Relaxed structures: CoIn6

In CoIn6, one In atom in 24 (site 1 of 3) was replaced by Zn or Ga. All runs used one cell of 28 atoms, in which the atoms and the lattice relaxed.

CoIn6 (P4/mmm), relaxed in r2SCAN+SOC:
{"group": "P4/mmm", "cell": {"a": 4.468, "c": 8.081}, "sites": [["Co", "1a", 0, 0, 0], ["In", "1b", 0, 0, 0.5], ["In", "1d", 0.5, 0.5, 0.5], ["In", "4i", 0, 0.5, 0.1842]]}

Zn substituting for In (site 1 of 3) in CoIn6 (P4/mmm), 1 in 24, relaxed in r2SCAN:
{"group": "I4/mmm", "cell": {"a": 8.914, "c": 16.013}, "sites": [["Co", "4d", 0, 0.5, 0.25], ["Co", "4e", 0, 0, 0.2565], ["In", "2b", 0, 0, 0.5], ["In", "4c", 0, 0.5, 0], ["In", "8h", 0.2342, 0.2342, 0], ["In", "16n", 0, 0.2456, 0.1585], ["In", "16n", 0, 0.253, 0.3449], ["Zn", "2a", 0, 0, 0]]}

Zn substituting for In (site 1 of 3) in CoIn6 (P4/mmm), 1 in 24, relaxed in PBEsol:
{"group": "I4/mmm", "cell": {"a": 8.86, "c": 15.872}, "sites": [["Co", "4d", 0, 0.5, 0.25], ["Co", "4e", 0, 0, 0.2565], ["In", "2b", 0, 0, 0.5], ["In", "4c", 0, 0.5, 0], ["In", "8h", 0.2348, 0.2348, 0], ["In", "16n", 0, 0.2457, 0.1584], ["In", "16n", 0, 0.2529, 0.3457], ["Zn", "2a", 0, 0, 0]]}

Zn substituting for In (site 1 of 3) in CoIn6 (P4/mmm), 1 in 24, relaxed in r2SCAN+SOC:
{"group": "I4/mmm", "cell": {"a": 8.913, "c": 15.984}, "sites": [["Co", "4d", 0, 0.5, 0.25], ["Co", "4e", 0, 0, 0.2561], ["In", "2b", 0, 0, 0.5], ["In", "4c", 0, 0.5, 0], ["In", "8h", 0.2344, 0.2344, 0], ["In", "16n", 0, 0.2457, 0.1584], ["In", "16n", 0, 0.2529, 0.3449], ["Zn", "2a", 0, 0, 0]]}

Ga substituting for In (site 1 of 3) in CoIn6 (P4/mmm), 1 in 24, relaxed in r2SCAN:
{"group": "I4/mmm", "cell": {"a": 8.908, "c": 16.108}, "sites": [["Co", "4d", 0, 0.5, 0.25], ["Co", "4e", 0, 0, 0.2525], ["Ga", "2a", 0, 0, 0], ["In", "2b", 0, 0, 0.5], ["In", "4c", 0, 0.5, 0], ["In", "8h", 0.2424, 0.2424, 0], ["In", "16n", 0, 0.2475, 0.1564], ["In", "16n", 0, 0.2514, 0.3419]]}

Ga substituting for In (site 1 of 3) in CoIn6 (P4/mmm), 1 in 24, relaxed in PBEsol:
{"group": "I4/mmm", "cell": {"a": 8.851, "c": 15.974}, "sites": [["Co", "4d", 0, 0.5, 0.25], ["Co", "4e", 0, 0, 0.2515], ["Ga", "2a", 0, 0, 0], ["In", "2b", 0, 0, 0.5], ["In", "4c", 0, 0.5, 0], ["In", "8h", 0.2433, 0.2433, 0], ["In", "16n", 0, 0.2481, 0.1562], ["In", "16n", 0, 0.2509, 0.3425]]}

Ga substituting for In (site 1 of 3) in CoIn6 (P4/mmm), 1 in 24, relaxed in r2SCAN+SOC:
{"group": "I4/mmm", "cell": {"a": 8.91, "c": 16.063}, "sites": [["Co", "4d", 0, 0.5, 0.25], ["Co", "4e", 0, 0, 0.2518], ["Ga", "2a", 0, 0, 0], ["In", "2b", 0, 0, 0.5], ["In", "4c", 0, 0.5, 0], ["In", "8h", 0.2428, 0.2428, 0], ["In", "16n", 0, 0.2478, 0.1562], ["In", "16n", 0, 0.251, 0.3418]]}
